Relaxed structures: PdV2S2Se4

In PdV2S2Se4, every Pd atom was replaced by Sn or Pt. Each began in the structure of PdV2S2Se4, and the atoms and the lattice relaxed within its symmetry.

SnV2S2Se4 (C2/m), relaxed in rVV10:
{"group": "C2/m", "cell": {"a": 12.175, "b": 3.191, "c": 10.466, "beta": 106.52}, "sites": [["S", "4i", 0.2324, 0, 0.1524], ["Se", "4i", 0.0254, 0, 0.2831], ["Se", "4i", 0.1618, 0.5, 0.5503], ["Sn", "2a", 0, 0, 0], ["V", "4i", 0.1923, 0.5, 0.3028]]}

PtV2S2Se4 (C2/m), relaxed in rVV10:
{"group": "C2/m", "cell": {"a": 12.311, "b": 3.201, "c": 10.039, "beta": 114.26}, "sites": [["Pt", "2a", 0, 0, 0], ["S", "4i", 0.2089, 0, 0.1313], ["Se", "4i", 0.0021, 0, 0.2497], ["Se", "4i", 0.1648, 0.5, 0.5495], ["V", "4i", 0.1725, 0.5, 0.2857]]}
